Relaxed structures: YAlO3

Biaxial strain was applied to YAlO3 in the (11-20) plane. Positive strain is tensile. The atoms and the rest of the lattice relaxed, so that the only stress is the imposed one.

YAlO3 (P63/mmc), +1.5% biaxial strain in the (11-20) plane, relaxed in PBE (VASP):
{"group": "Cmcm", "cell": {"a": 3.426, "b": 6.111, "c": 11.638}, "sites": [["Al", "4c", 0, 0.3366, 0.25], ["O", "4c", 0, 0.0025, 0.25], ["O", "8f", 0, 0.3307, 0.0919], ["Y", "4a", 0, 0, 0]]}

YAlO3 (P63/mmc), +3% biaxial strain in the (11-20) plane, relaxed in PBE (VASP):
{"group": "Cmcm", "cell": {"a": 3.382, "b": 6.202, "c": 11.81}, "sites": [["Al", "4c", 0, 0.3402, 0.25], ["O", "4c", 0, 0.0042, 0.25], ["O", "8f", 0, 0.3287, 0.0925], ["Y", "4a", 0, 0, 0]]}

YAlO3 (P63/mmc), +4.5% biaxial strain in the (11-20) plane, relaxed in PBE (VASP):
{"group": "Cmcm", "cell": {"a": 3.345, "b": 6.292, "c": 11.982}, "sites": [["Al", "4c", 0, 0.3443, 0.25], ["O", "4c", 0, 0.0051, 0.25], ["O", "8f", 0, 0.3273, 0.093], ["Y", "4a", 0, 0, 0]]}

YAlO3 (P63/mmc), +4.5% biaxial strain in the (11-20) plane, other dimensions held, relaxed in PBE (VASP):
{"group": "Cmcm", "cell": {"a": 3.476, "b": 6.292, "c": 11.982}, "sites": [["Al", "4c", 0, 0.3419, 0.25], ["O", "4c", 0, 0.0015, 0.25], ["O", "8f", 0, 0.3308, 0.0923], ["Y", "4a", 0, 0, 0]]}
